Crystal record: Al4BAs4Sb (R3m)

Al4BAs4Sb was modelled from Ga4BAs4Sb (R3m; itself made from GaAs by substitution) by replacing Ga by Al.

How was it computed?
The geometry is from r2SCAN (VASP, 520 eV cutoff) under symmetry constraints. Values from PBEsol (VASP) and the machine-learned potential PET-MAD-S 1.6 follow a separate relaxation.

Computing times, on virtual CPUs of a shared Intel Xeon server
Method | k-points | One run
r2SCAN (VASP) | 10×10×10 | 3.9 min on 8 CPUs
PBEsol (VASP) | 10×10×10 | 3.2 min on 4 CPUs
v2-sregTM (VASP) | 10×10×10 | 7.9 min on 2 CPUs
HSE06 (VASP) | 5×5×5 | 21 min on 16 CPUs
PET-MAD-S 1.6 | n/a | under 1 s on 1 CPU
One run is the wall time to compute the 10-atom cell from scratch, at fixed geometry with those k-points, plus any analysis of its bands, orbitals and charges, which differs between methods.

Where are the atoms?
data_Al4BAs4Sb
_symmetry_space_group_name_H-M 'R3m'
_symmetry_Int_Tables_number 160
_cell_length_a 3.973
_cell_length_b 3.973
_cell_length_c 49.134
_cell_angle_alpha 90
_cell_angle_beta 90
_cell_angle_gamma 120
loop_
_atom_site_label
_atom_site_fract_x
_atom_site_fract_y
_atom_site_fract_z
B1 0 0 0.5982
Al1 0 0 0.9946
Al2 0 0 0.2054
Al3 0 0 0.805
Al4 0 0 0.3947
As1 0 0 0.9446
As2 0 0 0.5559
As3 0 0 0.1555
As4 0 0 0.345
Sb1 0 0 0.7511

B has 4 As at 2.08 to 2.38 Å.

What does the calculation predict?
Property | r2SCAN | PBEsol | PET-MAD-S 1.6
Formation energy (eV/atom) | −0.260 | −0.105 | −0.261
Volume per atom (Å³) | 22.39 | 22.31 | 22.30
Bulk modulus (GPa) | n/a | n/a | 70

It has no band gap in r2SCAN.

What is known of its stability?
At 0 K, PET-MAD-S 1.6 finds no imaginary vibration in a supercell of 40 atoms.